Relaxed structures: Ga4PAsSb2

In Ga4PAsSb2, every As atom was replaced by N or Bi. Each began in the structure of Ga4PAsSb2, and the atoms and the lattice relaxed within its symmetry.

Ga4PAsSb2 (Pmm2), relaxed in HISS+SOC (our DFT code):
{"group": "Pmm2", "cell": {"a": 4.108, "b": 8.218, "c": 5.826}, "sites": [["As", "1a", 0, 0, 0.2497], ["Ga", "1c", 0.5, 0, 0.4865], ["Ga", "1d", 0.5, 0.5, 0.4711], ["Ga", "2g", 0, 0.2572, 0.0213], ["P", "1b", 0, 0.5, 0.25], ["Sb", "2h", 0.5, 0.2536, 0.75]]}

Ga4PAsSb2 (Pmm2), relaxed in LDA (CP2K):
{"group": "Pmm2", "cell": {"a": 4.09, "b": 8.184, "c": 5.791}, "sites": [["As", "1a", 0, 0, 0.2493], ["Ga", "1c", 0.5, 0, 0.4869], ["Ga", "1d", 0.5, 0.5, 0.4709], ["Ga", "2g", 0, 0.2578, 0.0213], ["P", "1b", 0, 0.5, 0.2505], ["Sb", "2h", 0.5, 0.2538, 0.75]]}

Ga4PNSb2 (Pmm2), relaxed in PBEsol (our DFT code):
{"group": "Pmm2", "cell": {"a": 3.868, "b": 7.913, "c": 5.567}, "sites": [["Ga", "1c", 0.5, 0, 0.4145], ["Ga", "1d", 0.5, 0.5, 0.4908], ["Ga", "2g", 0, 0.2132, 0.0553], ["N", "1a", 0, 0, 0.2471], ["P", "1b", 0, 0.5, 0.2461], ["Sb", "2h", 0.5, 0.2323, 0.7455]]}

Ga4PNSb2 (Pmm2), relaxed in HSE06 (our DFT code):
{"group": "Pmm2", "cell": {"a": 3.94, "b": 7.937, "c": 5.521}, "sites": [["Ga", "1c", 0.5, 0, 0.4219], ["Ga", "1d", 0.5, 0.5, 0.4871], ["Ga", "2g", 0, 0.2118, 0.0502], ["N", "1a", 0, 0, 0.246], ["P", "1b", 0, 0.5, 0.2464], ["Sb", "2h", 0.5, 0.2353, 0.7491]]}

Ga4PNSb2 (Pmm2), relaxed in HISS+SOC (our DFT code):
{"group": "Pmm2", "cell": {"a": 3.916, "b": 7.873, "c": 5.486}, "sites": [["Ga", "1c", 0.5, 0, 0.4228], ["Ga", "1d", 0.5, 0.5, 0.4873], ["Ga", "2g", 0, 0.2123, 0.0493], ["N", "1a", 0, 0, 0.2449], ["P", "1b", 0, 0.5, 0.2475], ["Sb", "2h", 0.5, 0.2354, 0.7495]]}

Ga4PBiSb2 (Pmm2), relaxed in PBEsol (our DFT code):
{"group": "Pmm2", "cell": {"a": 4.229, "b": 8.505, "c": 5.975}, "sites": [["Bi", "1a", 0, 0, 0.2464], ["Ga", "1c", 0.5, 0, 0.5245], ["Ga", "1d", 0.5, 0.5, 0.4604], ["Ga", "2g", 0, 0.2774, 0.0102], ["P", "1b", 0, 0.5, 0.2502], ["Sb", "2h", 0.5, 0.2644, 0.7491]]}

Ga4PBiSb2 (Pmm2), relaxed in HSE06 (our DFT code):
{"group": "Pmm2", "cell": {"a": 4.253, "b": 8.535, "c": 5.999}, "sites": [["Bi", "1a", 0, 0, 0.2475], ["Ga", "1c", 0.5, 0, 0.5223], ["Ga", "1d", 0.5, 0.5, 0.4622], ["Ga", "2g", 0, 0.2764, 0.0097], ["P", "1b", 0, 0.5, 0.2496], ["Sb", "2h", 0.5, 0.2636, 0.7495]]}

Ga4PBiSb2 (Pmm2), relaxed in HISS+SOC (our DFT code):
{"group": "Pmm2", "cell": {"a": 4.221, "b": 8.473, "c": 5.957}, "sites": [["Bi", "1a", 0, 0, 0.2478], ["Ga", "1c", 0.5, 0, 0.5226], ["Ga", "1d", 0.5, 0.5, 0.462], ["Ga", "2g", 0, 0.2763, 0.0096], ["P", "1b", 0, 0.5, 0.2494], ["Sb", "2h", 0.5, 0.2636, 0.7495]]}

Ga4PBiSb2 (Pmm2), relaxed in LDA (CP2K):
{"group": "Pmm2", "cell": {"a": 4.195, "b": 8.425, "c": 5.921}, "sites": [["Bi", "1a", 0, 0, 0.2473], ["Ga", "1c", 0.5, 0, 0.5235], ["Ga", "1d", 0.5, 0.5, 0.4611], ["Ga", "2g", 0, 0.2764, 0.0099], ["P", "1b", 0, 0.5, 0.25], ["Sb", "2h", 0.5, 0.2641, 0.7492]]}
